Relaxed structures: VZn3

In VZn3, every V atom was replaced by Mn or Nb. Each began in the structure of VZn3, and the atoms and the lattice relaxed within its symmetry.

VZn3 (Pm-3m), relaxed in PBE (Quantum ESPRESSO):
{"group": "Pm-3m", "cell": {"a": 3.818}, "sites": [["V", "1a", 0, 0, 0], ["Zn", "3c", 0, 0.5, 0.5]]}

VZn3 (Pm-3m), relaxed in WC (GPAW):
{"group": "Pm-3m", "cell": {"a": 3.769}, "sites": [["V", "1a", 0, 0, 0], ["Zn", "3c", 0, 0.5, 0.5]]}

MnZn3 (Pm-3m), spin-polarized, not the ground state, relaxed in r2SCAN (VASP) (doubtful):
{"group": "Pm-3m", "cell": {"a": 3.821}, "sites": [["Mn", "1a", 0, 0, 0], ["Zn", "3c", 0, 0.5, 0.5]]}

NbZn3 (Pm-3m), relaxed in WC (GPAW):
{"group": "Pm-3m", "cell": {"a": 3.881}, "sites": [["Nb", "1a", 0, 0, 0], ["Zn", "3c", 0, 0.5, 0.5]]}

MnZn3 (Pm-3m), held on the lattice of VZn3, spin-polarized, relaxed in PBE (Quantum ESPRESSO):
{"group": "Pm-3m", "cell": {"a": 3.818}, "sites": [["Mn", "1a", 0, 0, 0], ["Zn", "3c", 0, 0.5, 0.5]]}

MnZn3 (Pm-3m), held on the lattice of VZn3, spin-polarized, relaxed in r2SCAN (VASP):
{"group": "Pm-3m", "cell": {"a": 3.787}, "sites": [["Mn", "1a", 0, 0, 0], ["Zn", "3c", 0, 0.5, 0.5]]}
